Relaxed structures: MgSi

In MgSi, every Mg atom was replaced by Al, Zn or Ag. Each began in the structure of MgSi, and the atoms and the lattice relaxed within its symmetry.

MgSi (P21/m), relaxed in r2SCAN:
{"group": "P2_1/m", "cell": {"a": 4.428, "b": 3.621, "c": 5.12, "beta": 111.85}, "sites": [["Mg", "2e", 0.1641, 0.75, 0.2813], ["Si", "2e", 0.3755, 0.75, 0.8468]]}

MgSi (P21/m), relaxed in PBEsol:
{"group": "P2_1/m", "cell": {"a": 4.411, "b": 3.589, "c": 5.126, "beta": 111.42}, "sites": [["Mg", "2e", 0.1627, 0.75, 0.2825], ["Si", "2e", 0.3758, 0.75, 0.8458]]}

MgSi (P21/m), relaxed in r2SCAN+D3(BJ):
{"group": "P2_1/m", "cell": {"a": 4.386, "b": 3.597, "c": 5.095, "beta": 111.94}, "sites": [["Mg", "2e", 0.1641, 0.75, 0.2807], ["Si", "2e", 0.3757, 0.75, 0.8455]]}

AlSi (P21/m), unstable to distortion according to a learned potential, relaxed in r2SCAN:
{"group": "P2_1/m", "cell": {"a": 3.861, "b": 3.448, "c": 5.179, "beta": 109.05}, "sites": [["Al", "2e", 0.2201, 0.75, 0.3118], ["Si", "2e", 0.3303, 0.75, 0.834]]}

AlSi (P21/m), unstable to distortion according to a learned potential, relaxed in PBEsol:
{"group": "P2_1/m", "cell": {"a": 3.864, "b": 3.44, "c": 5.197, "beta": 109.83}, "sites": [["Al", "2e", 0.2165, 0.75, 0.3087], ["Si", "2e", 0.3329, 0.75, 0.8323]]}

AlSi (P21/m), unstable to distortion according to a learned potential, relaxed in r2SCAN+D3(BJ):
{"group": "P2_1/m", "cell": {"a": 3.833, "b": 3.424, "c": 5.153, "beta": 109.04}, "sites": [["Al", "2e", 0.2206, 0.75, 0.3122], ["Si", "2e", 0.3299, 0.75, 0.8338]]}

ZnSi (P21/m), unstable to distortion according to a learned potential, relaxed in r2SCAN:
{"group": "P2_1/m", "cell": {"a": 4.458, "b": 3.821, "c": 4.607, "beta": 113.79}, "sites": [["Si", "2e", 0.4825, 0.75, 0.3371], ["Zn", "2e", 0.1272, 0.25, 0.8929]]}

ZnSi (P21/m), unstable to distortion according to a learned potential, relaxed in PBEsol:
{"group": "P2_1/m", "cell": {"a": 4.463, "b": 3.828, "c": 4.486, "beta": 114.76}, "sites": [["Si", "2e", 0.3315, 0.25, 0.4855], ["Zn", "2e", 0.1024, 0.25, 0.8754]]}

ZnSi (P21/m), unstable to distortion according to a learned potential, relaxed in r2SCAN+D3(BJ):
{"group": "P2_1/m", "cell": {"a": 4.448, "b": 3.81, "c": 4.538, "beta": 114.31}, "sites": [["Si", "2e", 0.484, 0.75, 0.3354], ["Zn", "2e", 0.1269, 0.25, 0.8953]]}

AgSi (P21/m), relaxed in r2SCAN:
{"group": "P2_1/m", "cell": {"a": 4.336, "b": 3.759, "c": 4.585, "beta": 109.7}, "sites": [["Ag", "2e", 0.0874, 0.75, 0.2713], ["Si", "2e", 0.4485, 0.75, 0.8333]]}

AgSi (P21/m), relaxed in PBEsol:
{"group": "P2_1/m", "cell": {"a": 4.272, "b": 3.74, "c": 4.406, "beta": 107.92}, "sites": [["Ag", "2e", 0.0683, 0.75, 0.2645], ["Si", "2e", 0.4628, 0.75, 0.8196]]}

AgSi (P21/m), relaxed in r2SCAN+D3(BJ):
{"group": "P2_1/m", "cell": {"a": 4.293, "b": 3.735, "c": 4.522, "beta": 109.06}, "sites": [["Ag", "2e", 0.0834, 0.75, 0.2699], ["Si", "2e", 0.4517, 0.75, 0.8306]]}

AgSi (P21/m), held on the lattice of MgSi, relaxed in r2SCAN:
{"group": "P2_1/m", "cell": {"a": 4.428, "b": 3.62, "c": 5.12, "beta": 111.85}, "sites": [["Ag", "2e", 0.1664, 0.75, 0.3158], ["Si", "2e", 0.4079, 0.75, 0.8516]]}

AgSi (P21/m), held on the lattice of MgSi, relaxed in PBEsol:
{"group": "P2_1/m", "cell": {"a": 4.411, "b": 3.589, "c": 5.127, "beta": 111.43}, "sites": [["Ag", "2e", 0.1664, 0.75, 0.3099], ["Si", "2e", 0.4009, 0.75, 0.8466]]}

AgSi (P21/m), held on the lattice of MgSi, relaxed in r2SCAN+D3(BJ):
{"group": "P2_1/m", "cell": {"a": 4.386, "b": 3.597, "c": 5.095, "beta": 111.94}, "sites": [["Ag", "2e", 0.161, 0.75, 0.3113], ["Si", "2e", 0.4102, 0.75, 0.8494]]}
